Orthorhombic HfNbPt2Ge2 from first principles

HfNbPt2Ge2 was built from HfPtGe (Pnma) by replacing 50% of the Hf by Nb in an ordered pattern.

Method
Structure relaxed by r2SCAN in the program VASP. Also run on that structure: the hybrid HSE06 (VASP). Relaxed separately: the machine-learned potential MACE-MPA-0.

Computing times, on virtual CPUs of a shared Intel Xeon server
Method | k-points | One run
r2SCAN (VASP) | 5×8×4 | not given
r2SCAN (GPAW) | 5×8×4 | 4.1 min on 8 CPUs
mBEEF (VASP) | 5×8×4 | not given
HSE06 (VASP) | 6×8×4 | not given
MACE-MPA-0 | n/a | under 1 s on 1 CPU
One run is the wall time to compute the 12-atom cell from scratch, at fixed geometry with those k-points, plus any analysis of its bands, orbitals and charges, which differs between methods. HSE06 (VASP) takes its exact exchange from every second k-point along each axis.

HSE06 tends to make a metal's bands too wide and its moments too large, so a GGA is often nearer to measurement. The density of states is a broadened average over interpolated bands, and can be 20% or more from the value at the Fermi level itself.

Structure
The crystal is orthorhombic (Pmn21). Its primitive cell in POSCAR format:
HfNbPt2Ge2
1.0
6.5406 0 0
0 3.9476 0
0 0 7.5951
Ge Nb Hf Pt
4 2 2 4
Direct
0.7629 0.25 0.3782
0.252 0.75 0.6238
0.7371 0.75 0.8782
0.248 0.25 0.1238
0.5328 0.25 0.677
0.9672 0.75 0.177
0.4739 0.75 0.3185
0.0261 0.25 0.8185
0.6428 0.25 0.0651
0.3443 0.75 0.9374
0.8572 0.75 0.5651
0.1557 0.25 0.4374

Stability
At 0 K, MACE-MPA-0 finds no imaginary vibration in a supercell of 48 atoms. Its r2SCAN energy of mixing from HfPtGe and NbPtGe in the Pnma structure is +3 meV/atom.

Properties
Property | r2SCAN | HSE06 | MACE-MPA-0
Formation energy (eV/atom) | −0.780 | n/a | −0.740
Volume per atom (Å³) | 16.34 | n/a | 16.48
Bulk modulus (GPa) | n/a | n/a | 205
Density of states within 0.4 eV of E_F (states/eV per atom) | 0.45 | 0.35 | n/a

It has no band gap in r2SCAN, and the states at the Fermi level are mainly Nb d and Pt d. It has none in HSE06 either.